Computed properties of Co4NiSn10 (I4/mmm)

This crystal was built from Co4NiSi10 (I4/mmm; itself made from CoSi2 by substitution) by replacing Si by Sn.

Method
The geometry is from PBEsol (VASP, 500 eV cutoff) under symmetry constraints. Single-point runs followed with r2SCAN (VASP). Values from the machine-learned potential SevenNet-l3i5 follow a separate relaxation.

Computing times, on virtual CPUs of a shared server
Method | k-points | One run
PBEsol (VASP) | 7×7×7 | 3.6 min on 12 CPUs
r2SCAN (VASP) | 7×7×7 | 7.2 min on 8 CPUs
SevenNet-l3i5 | n/a | under 1 s on 1 CPU
One run is the wall time to compute the 15-atom cell from scratch, at fixed geometry with those k-points, plus any analysis of its bands, orbitals and charges, which differs between methods.

The density of states is a broadened average over interpolated bands, and can be 20% or more from the value at the Fermi level itself. The properties listed below are for a state with no moment on Co or Ni.

Properties
Property | Method and value
Formation energy (eV/atom) | PBEsol gives −0.169, SevenNet-l3i5 gives −0.114
Volume per atom (Å³) | PBEsol gives 19.17, SevenNet-l3i5 gives 20.51
Bulk modulus (GPa) | SevenNet-l3i5 gives 77
Density of states within 0.4 eV of E_F (states/eV per atom) | PBEsol gives 0.47, r2SCAN gives 0.41

It has no band gap in PBEsol, and the states at the Fermi level are mainly Co d and Sn p. Local-orbital PBE in the program CP2K disagrees on the formation energy, giving 0.056 eV/atom.

Stability
At 0 K, SevenNet-l3i5 finds no imaginary vibration in a supercell of 60 atoms.

Structure
data_Co4NiSn10
_symmetry_space_group_name_H-M 'I4/mmm'
_symmetry_Int_Tables_number 139
_cell_length_a 4.335
_cell_length_b 4.335
_cell_length_c 30.61
_cell_angle_alpha 90
_cell_angle_beta 90
_cell_angle_gamma 90
loop_
_atom_site_label
_atom_site_fract_x
_atom_site_fract_y
_atom_site_fract_z
Sn1 0 0.5 0.1504
Sn2 0 0.5 0.25
Sn3 0 0.5 0.0508
Co1 0 0 0.2
Co2 0 0 0.4005
Ni1 0 0 0